Relaxed structures: Ni2MnGa

In Ni2MnGa, every Ni atom was replaced by Co or Pt. Each began in the structure of Ni2MnGa, and the atoms and the lattice relaxed within its symmetry.

Ni2MnGa (Fm-3m), spin-polarized, unstable to distortion according to a learned potential, relaxed in PBEsol (GPAW):
{"group": "Fm-3m", "cell": {"a": 5.726}, "sites": [["Ga", "4a", 0, 0, 0], ["Mn", "4b", 0, 0, 0.5], ["Ni", "8c", 0.25, 0.25, 0.25]]}

Pt2MnGa (Fm-3m), held on the lattice of Ni2MnGa, spin-polarized, relaxed in PBEsol (GPAW):
{"group": "Fm-3m", "cell": {"a": 5.726}, "sites": [["Ga", "4a", 0, 0, 0], ["Mn", "4b", 0, 0, 0.5], ["Pt", "8c", 0.25, 0.25, 0.25]]}
